Relaxed structures: CsPb2Br5

In CsPb2Br5, every Pb atom was replaced by Sn or Ba. Each began in the structure of CsPb2Br5, and the atoms and the lattice relaxed within its symmetry.

CsSn2Br5 (I4/mcm), relaxed in PBE (GPAW):
{"group": "I4/mcm", "cell": {"a": 8.608, "c": 16.135}, "sites": [["Br", "4c", 0, 0, 0], ["Br", "16l", 0.1585, 0.3415, 0.3762], ["Cs", "4a", 0, 0, 0.25], ["Sn", "8h", 0.1849, 0.3151, 0]]}

CsBa2Br5 (I4/mcm), held on the lattice of CsPb2Br5, relaxed in PBE (GPAW):
{"group": "I4/mcm", "cell": {"a": 8.602, "c": 16.066}, "sites": [["Ba", "8h", 0.1569, 0.3431, 0], ["Br", "4c", 0, 0, 0], ["Br", "16l", 0.1484, 0.3516, 0.3695], ["Cs", "4a", 0, 0, 0.25]]}
